Relaxed structures: CdHg4Se3Te2

One point defect at a time was put into CdHg4Se3Te2: Te-on-Se antisite (site 2 of 3); Te vacancy (next to 2 Cd and 2 Hg); Hg vacancy (site 1 of 4). The perfect cell has 30 atoms. Its lattice was held, and the atoms relaxed.

CdHg4Se3Te2 (Cm), relaxed in BLYP (SIESTA):
{"group": "Cm", "cell": {"a": 15.388, "b": 4.656, "c": 11.333, "beta": 119.95}, "sites": [["Cd", "2a", 0.4966, 0.5, 0.0156], ["Hg", "2a", 0.1071, 0.5, 0.3995], ["Hg", "2a", 0.1874, 0, 0.7849], ["Hg", "2a", 0.3083, 0.5, 0.2084], ["Hg", "2a", 0.401, 0, 0.5919], ["Se", "2a", 0.0058, 0, 0.2623], ["Se", "2a", 0.0956, 0.5, 0.6387], ["Se", "2a", 0.3031, 0.5, 0.4506], ["Te", "2a", 0.1986, 0, 0.0507], ["Te", "2a", 0.3963, 0, 0.8474]]}

A neutral Te-on-Se antisite (site 2 of 3) in CdHg4Se3Te2 (Cm), 30-atom cell, relaxed in r2SCAN (VASP):
30
Lattice="-7.4436 -6.7499 0.0214 -7.4436 6.7499 0.0214 5.4412 0 -9.5222" pbc="T T T"
Cd -2.098 -2.251 -9.377
Cd 5.306 0 -9.384
Cd -2.098 2.251 -9.377
Te 0.702 -2.274 -8.984
Te -6.772 0 -8.996
Te 0.702 2.274 -8.984
Hg 1.547 0 -7.574
Hg -5.967 -2.217 -7.469
Hg -5.967 2.217 -7.469
Se -3.326 -2.24 -7.036
Se -10.74 0 -6.971
Se -3.326 2.24 -7.036
Hg -2.484 0 -5.752
Hg -2.599 -4.463 -5.708
Hg -2.599 4.463 -5.708
Se 0.123 0 -5.268
Se -7.418 -2.263 -5.204
Se -7.418 2.263 -5.204
Hg -6.737 -4.506 -3.858
Hg -6.84 0 -3.853
Hg -6.737 4.506 -3.858
Se -4.079 -4.53 -3.446
Te -4.068 0 -3.422
Se -4.079 4.53 -3.446
Hg -3.491 -2.366 -1.985
Hg -10.978 0 -2.013
Hg -3.491 2.366 -1.985
Te -8.153 -4.493 -1.423
Te -8.213 0 -1.402
Te -8.153 4.493 -1.423

A neutral Te-on-Se antisite (site 2 of 3) in CdHg4Se3Te2 (Cm), 30-atom cell, relaxed in PBEsol (VASP):
30
Lattice="-7.3774 -6.6899 0.0189 -7.3774 6.6899 0.0189 5.3897 0 -9.45" pbc="T T T"
Cd -2.081 -2.231 -9.306
Cd 5.257 0 -9.314
Cd -2.081 2.231 -9.306
Te 0.693 -2.253 -8.922
Te -6.715 0 -8.936
Te 0.693 2.253 -8.922
Hg 1.515 0 -7.51
Hg -5.926 -2.199 -7.418
Hg -5.926 2.199 -7.418
Se -3.304 -2.222 -6.985
Se -3.304 2.222 -6.985
Se -10.653 0 -6.925
Hg -2.585 -4.429 -5.667
Hg -2.478 0 -5.721
Hg -2.585 4.429 -5.667
Se -7.354 -2.241 -5.167
Se 0.114 0 -5.225
Se -7.354 2.241 -5.167
Hg -6.674 -4.464 -3.836
Hg -6.776 0 -3.828
Hg -6.674 4.464 -3.836
Se -4.04 -4.489 -3.416
Te -4.027 0 -3.394
Se -4.04 4.489 -3.416
Hg -3.449 -2.342 -1.969
Hg -10.87 0 -1.998
Hg -3.449 2.342 -1.969
Te -8.074 -4.453 -1.415
Te -8.132 0 -1.391
Te -8.074 4.453 -1.415

A neutral Te-on-Se antisite (site 2 of 3) in CdHg4Se3Te2 (Cm), 30-atom cell, relaxed in BLYP (SIESTA):
30
Lattice="-7.694 -6.9836 0.0242 -7.694 6.9836 0.0242 5.6268 0 -9.8375" pbc="T T T"
Cd -2.175 -2.333 -9.68
Cd 5.487 0 -9.677
Cd -2.175 2.333 -9.68
Te 0.721 -2.341 -9.289
Te -7 0 -9.286
Te 0.721 2.341 -9.289
Hg 1.551 0 -7.794
Hg -6.198 -2.308 -7.729
Hg -6.198 2.308 -7.729
Se -3.453 -2.329 -7.276
Se -3.453 2.329 -7.276
Se -11.128 0 -7.203
Hg -2.601 0 -5.985
Hg -2.688 -4.63 -5.906
Hg -2.688 4.63 -5.906
Se -7.667 -2.339 -5.371
Se 0.097 0 -5.421
Se -7.667 2.339 -5.371
Hg -6.931 -4.657 -3.995
Hg -7.051 0 -3.979
Hg -6.931 4.657 -3.995
Se -4.198 -4.68 -3.543
Te -4.194 0 -3.535
Se -4.198 4.68 -3.543
Hg -11.329 0 -2.067
Hg -3.57 -2.435 -2.038
Hg -3.57 2.435 -2.038
Te -8.399 -4.653 -1.465
Te -8.399 4.653 -1.465
Te -8.474 0 -1.443

A neutral Te vacancy (next to 2 Cd and 2 Hg) in CdHg4Se3Te2 (Cm), 30-atom cell, relaxed in r2SCAN (VASP):
29
Lattice="-7.4436 -6.7499 0.0214 -7.4436 6.7499 0.0214 5.4412 0 -9.5222" pbc="T T T"
Cd -2.051 -2.25 -9.464
Te 0.801 -2.25 -9.371
Cd -2.139 -6.523 -9.188
Cd -2.139 2.023 -9.188
Te 0.632 2.352 -9.067
Te -6.812 -0.102 -9.045
Hg 1.074 -0.093 -7.674
Hg -6.37 2.343 -7.653
Hg -5.901 -2.25 -7.362
Se -3.259 -2.25 -7.059
Se 3.897 -0.047 -7.033
Se -3.546 2.297 -7.012
Hg -2.524 4.5 -5.774
Hg -2.865 -4.585 -5.637
Hg -2.865 0.085 -5.637
Se -0.075 0.096 -5.246
Se -7.518 2.154 -5.224
Se -7.391 -2.25 -5.142
Hg -6.607 4.5 -4.548
Hg -6.566 -4.499 -3.724
Hg -6.566 -0.001 -3.724
Se -4.15 4.5 -3.504
Se -3.992 -4.307 -3.272
Se -3.992 -0.193 -3.272
Hg -11.166 0.068 -2.18
Hg -3.722 2.182 -2.202
Te -8.307 -4.524 -1.478
Te -8.307 0.024 -1.478
Hg -8.854 4.5 -1.032

A neutral Te vacancy (next to 2 Cd and 2 Hg) in CdHg4Se3Te2 (Cm), 30-atom cell, relaxed in PBEsol (VASP):
29
Lattice="-7.3774 -6.6899 0.0189 -7.3774 6.6899 0.0189 5.3897 0 -9.45" pbc="T T T"
Cd -2.063 -2.23 -9.405
Te 0.776 -2.23 -9.318
Cd -2.137 -6.505 -9.142
Cd -2.137 2.045 -9.142
Te -6.758 -0.093 -8.994
Te 0.619 2.323 -9.013
Hg 1.155 -0.077 -7.635
Hg -6.223 2.307 -7.616
Hg -5.892 -2.23 -7.344
Se -3.258 -2.23 -7.022
Se 3.869 -0.023 -6.96
Se -3.509 2.253 -6.941
Hg -2.536 4.46 -5.717
Hg -2.826 -4.494 -5.575
Hg -2.826 0.035 -5.575
Se -0.078 0.08 -5.249
Se -7.456 2.15 -5.23
Se -7.341 -2.23 -5.116
Hg -6.497 4.46 -4.513
Hg -6.529 -4.492 -3.775
Hg -6.529 0.033 -3.775
Se -4.089 4.46 -3.454
Se -3.984 -4.252 -3.237
Se -3.984 -0.208 -3.237
Hg -11.012 0.084 -2.152
Hg -3.635 2.146 -2.171
Te -8.211 -4.493 -1.483
Te -8.211 0.033 -1.483
Hg -8.951 4.46 -0.754

A neutral Te vacancy (next to 2 Cd and 2 Hg) in CdHg4Se3Te2 (Cm), 30-atom cell, relaxed in BLYP (SIESTA):
29
Lattice="-7.694 -6.9836 0.0242 -7.694 6.9836 0.0242 5.6268 0 -9.8375" pbc="T T T"
Cd -2.088 -2.328 -9.729
Te 0.822 -2.328 -9.639
Cd -2.231 -6.672 -9.448
Cd -2.231 2.016 -9.448
Te -7.074 -0.061 -9.324
Te 0.62 2.389 -9.348
Hg 1.184 -0.113 -7.893
Hg -6.51 2.441 -7.869
Hg -6.189 -2.328 -7.669
Se -3.445 -2.328 -7.304
Se 4.043 -0.034 -7.237
Se -3.651 2.362 -7.213
Hg -2.652 4.656 -5.914
Hg -2.939 -4.684 -5.823
Hg -2.939 0.028 -5.823
Se -0.092 0.071 -5.411
Se -7.786 2.257 -5.386
Se -7.658 -2.328 -5.315
Hg -6.807 4.656 -4.634
Hg -6.828 -4.663 -3.884
Hg -6.828 0.007 -3.884
Se -4.293 4.656 -3.566
Se -4.171 -4.507 -3.402
Se -4.171 -0.148 -3.402
Hg -11.507 0.079 -2.192
Hg -3.813 2.248 -2.216
Te -8.577 -4.647 -1.509
Te -8.577 -0.009 -1.509
Hg -8.927 4.656 -1.508

A neutral Hg vacancy (site 1 of 4) in CdHg4Se3Te2 (Cm), 30-atom cell, relaxed in r2SCAN (VASP):
29
Lattice="-7.4436 -6.7499 0.0214 -7.4436 6.7499 0.0214 5.4412 0 -9.5222" pbc="T T T"
Cd -2.167 -2.147 -9.416
Cd -2.167 2.147 -9.416
Cd -9.528 0 -9.322
Te 0.685 -2.274 -9.036
Te -6.701 0 -9.002
Te 0.685 2.274 -9.036
Hg 1.52 0 -7.567
Hg -6.051 -2.262 -7.354
Hg -6.051 2.262 -7.354
Se -3.354 -2.214 -7.024
Se -10.75 0 -6.951
Se -3.354 2.214 -7.024
Hg -2.525 -4.407 -5.657
Hg -2.525 4.407 -5.657
Hg -2.616 0 -5.483
Se 0.055 0 -5.241
Se -7.393 -2.134 -5.087
Se -7.393 2.134 -5.087
Hg -6.739 -4.426 -3.943
Hg -6.739 4.426 -3.943
Se -4.327 0 -3.483
Se -4.081 -4.502 -3.405
Se -4.081 4.502 -3.405
Hg -3.494 -2.128 -2.139
Hg -3.494 2.128 -2.139
Hg -10.718 0 -1.992
Te -7.965 0 -1.679
Te -8.174 -4.499 -1.437
Te -8.174 4.499 -1.437

A neutral Hg vacancy (site 1 of 4) in CdHg4Se3Te2 (Cm), 30-atom cell, relaxed in PBEsol (VASP):
29
Lattice="-7.3774 -6.6899 0.0189 -7.3774 6.6899 0.0189 5.3897 0 -9.45" pbc="T T T"
Cd -2.144 -2.12 -9.361
Cd -2.144 2.12 -9.361
Cd -9.44 0 -9.259
Te 0.676 -2.257 -8.967
Te 0.676 2.257 -8.967
Te -6.638 0 -8.943
Hg 1.478 0 -7.49
Hg -5.998 -2.238 -7.302
Hg -5.998 2.238 -7.302
Se -3.321 -2.199 -6.979
Se -3.321 2.199 -6.979
Se -10.664 0 -6.906
Hg -2.505 -4.384 -5.622
Hg -2.505 4.384 -5.622
Hg -2.629 0 -5.468
Se 0.037 0 -5.192
Se -7.32 -2.102 -5.038
Se -7.32 2.102 -5.038
Hg -6.679 -4.392 -3.908
Hg -6.679 4.392 -3.908
Se -4.039 -4.462 -3.379
Se -4.308 0 -3.447
Se -4.039 4.462 -3.379
Hg -3.467 -2.113 -2.111
Hg -3.467 2.113 -2.111
Hg -10.619 0 -1.984
Te -7.869 0 -1.707
Te -8.1 -4.458 -1.427
Te -8.1 4.458 -1.427

A neutral Hg vacancy (site 1 of 4) in CdHg4Se3Te2 (Cm), 30-atom cell, relaxed in BLYP (SIESTA):
29
Lattice="-7.694 -6.9836 0.0242 -7.694 6.9836 0.0242 5.6268 0 -9.8375" pbc="T T T"
Cd -2.238 -2.229 -9.716
Cd 5.523 0 -9.666
Cd -2.238 2.229 -9.716
Te 0.698 -2.356 -9.325
Te -6.943 0 -9.307
Te 0.698 2.356 -9.325
Hg 1.504 0 -7.8
Hg -6.235 -2.314 -7.631
Hg -6.235 2.314 -7.631
Se -3.465 -2.303 -7.255
Se -3.465 2.303 -7.255
Se -11.146 0 -7.193
Hg -2.624 -4.608 -5.873
Hg -2.624 4.608 -5.873
Hg -2.73 0 -5.738
Se 0.045 0 -5.399
Se -7.648 -2.296 -5.296
Se -7.648 2.296 -5.296
Hg -6.933 -4.615 -4.042
Hg -6.933 4.615 -4.042
Se -4.194 -4.659 -3.511
Se -4.366 0 -3.549
Se -4.194 4.659 -3.511
Hg -3.61 -2.241 -2.171
Hg -3.61 2.241 -2.171
Hg -11.089 0 -2.07
Te -8.242 0 -1.69
Te -8.436 -4.653 -1.469
Te -8.436 4.653 -1.469
